Relaxed structures: HoPt2

One point defect at a time was put into HoPt2: Pt vacancy; H interstitial. The perfect cell has 24 atoms. Its lattice was held, and the atoms relaxed.

HoPt2 (Fd-3m), spin-polarized, relaxed in PBEsol (our DFT code):
{"group": "Fd-3m", "origin": 2, "cell": {"a": 7.588}, "sites": [["Ho", "8b", 0.125, 0.125, 0.625], ["Pt", "16c", 0, 0, 0]]}

HoPt2 (Fd-3m), spin-polarized, relaxed in r2SCAN (VASP):
{"group": "Fd-3m", "origin": 2, "cell": {"a": 7.652}, "sites": [["Ho", "8b", 0.125, 0.125, 0.625], ["Pt", "16c", 0, 0, 0]]}

A neutral Pt vacancy in HoPt2 (Fd-3m), 24-atom cell, spin-polarized, relaxed in PBEsol (our DFT code):
{"group": "R-3m", "cell": {"a": 10.731, "c": 13.142}, "sites": [["Ho", "6c", 0, 0, 0.1246], ["Ho", "18h", 0.0006, 0.5003, 0.124], ["Pt", "9d", 0, 0.5, 0.5], ["Pt", "18f", 0, 0.2515, 0], ["Pt", "18h", 0.0821, 0.1642, 0.6626]]}
